Relaxed structures: BaPb3S4

A uniaxial stress strained BaPb3S4 along [010]. Positive strain is tensile. The atoms and the rest of the lattice relaxed, so that the only stress is the imposed one.

BaPb3S4 (Cmmm), -1.6% uniaxial strain along [010], relaxed in r2SCAN:
{"group": "Cmmm", "cell": {"a": 8.633, "b": 11.975, "c": 4.318}, "sites": [["Ba", "2a", 0, 0, 0], ["Pb", "2b", 0, 0.5, 0], ["Pb", "4f", 0.25, 0.25, 0.5], ["S", "4h", 0.241, 0.5, 0.5], ["S", "4i", 0, 0.2545, 0]]}

BaPb3S4 (Cmmm), -1.6% uniaxial strain along [010], relaxed in PBEsol:
{"group": "Cmmm", "cell": {"a": 8.524, "b": 11.822, "c": 4.261}, "sites": [["Ba", "2a", 0, 0, 0], ["Pb", "2b", 0, 0.5, 0], ["Pb", "4f", 0.25, 0.25, 0.5], ["S", "4h", 0.2415, 0.5, 0.5], ["S", "4i", 0, 0.2541, 0]]}

BaPb3S4 (Cmmm), -0.8% uniaxial strain along [010], relaxed in r2SCAN:
{"group": "Cmmm", "cell": {"a": 8.624, "b": 12.073, "c": 4.314}, "sites": [["Ba", "2a", 0, 0, 0], ["Pb", "2b", 0, 0.5, 0], ["Pb", "4f", 0.25, 0.25, 0.5], ["S", "4h", 0.241, 0.5, 0.5], ["S", "4i", 0, 0.2545, 0]]}

BaPb3S4 (Cmmm), -0.8% uniaxial strain along [010], relaxed in PBEsol:
{"group": "Cmmm", "cell": {"a": 8.516, "b": 11.918, "c": 4.257}, "sites": [["Ba", "2a", 0, 0, 0], ["Pb", "2b", 0, 0.5, 0], ["Pb", "4f", 0.25, 0.25, 0.5], ["S", "4h", 0.2416, 0.5, 0.5], ["S", "4i", 0, 0.2541, 0]]}

BaPb3S4 (Cmmm), +0.8% uniaxial strain along [010], relaxed in r2SCAN:
{"group": "Cmmm", "cell": {"a": 8.606, "b": 12.267, "c": 4.306}, "sites": [["Ba", "2a", 0, 0, 0], ["Pb", "2b", 0, 0.5, 0], ["Pb", "4f", 0.25, 0.25, 0.5], ["S", "4h", 0.2411, 0.5, 0.5], ["S", "4i", 0, 0.2544, 0]]}

BaPb3S4 (Cmmm), +0.8% uniaxial strain along [010], relaxed in PBEsol:
{"group": "Cmmm", "cell": {"a": 8.501, "b": 12.11, "c": 4.251}, "sites": [["Ba", "2a", 0, 0, 0], ["Pb", "2b", 0, 0.5, 0], ["Pb", "4f", 0.25, 0.25, 0.5], ["S", "4h", 0.2417, 0.5, 0.5], ["S", "4i", 0, 0.2542, 0]]}

BaPb3S4 (Cmmm), +1.6% uniaxial strain along [010], relaxed in r2SCAN:
{"group": "Cmmm", "cell": {"a": 8.598, "b": 12.365, "c": 4.302}, "sites": [["Ba", "2a", 0, 0, 0], ["Pb", "2b", 0, 0.5, 0], ["Pb", "4f", 0.25, 0.25, 0.5], ["S", "4h", 0.2411, 0.5, 0.5], ["S", "4i", 0, 0.2544, 0]]}

BaPb3S4 (Cmmm), +1.6% uniaxial strain along [010], relaxed in PBEsol:
{"group": "Cmmm", "cell": {"a": 8.493, "b": 12.206, "c": 4.247}, "sites": [["Ba", "2a", 0, 0, 0], ["Pb", "2b", 0, 0.5, 0], ["Pb", "4f", 0.25, 0.25, 0.5], ["S", "4h", 0.2418, 0.5, 0.5], ["S", "4i", 0, 0.2542, 0]]}

BaPb3S4 (Cmmm), +1.6% uniaxial strain along [010], other dimensions held, relaxed in r2SCAN:
{"group": "Cmmm", "cell": {"a": 8.615, "b": 12.365, "c": 4.31}, "sites": [["Ba", "2a", 0, 0, 0], ["Pb", "2b", 0, 0.5, 0], ["Pb", "4f", 0.25, 0.25, 0.5], ["S", "4h", 0.2411, 0.5, 0.5], ["S", "4i", 0, 0.2544, 0]]}

BaPb3S4 (Cmmm), +1.6% uniaxial strain along [010], other dimensions held, relaxed in PBEsol:
{"group": "Cmmm", "cell": {"a": 8.508, "b": 12.206, "c": 4.254}, "sites": [["Ba", "2a", 0, 0, 0], ["Pb", "2b", 0, 0.5, 0], ["Pb", "4f", 0.25, 0.25, 0.5], ["S", "4h", 0.2418, 0.5, 0.5], ["S", "4i", 0, 0.2542, 0]]}
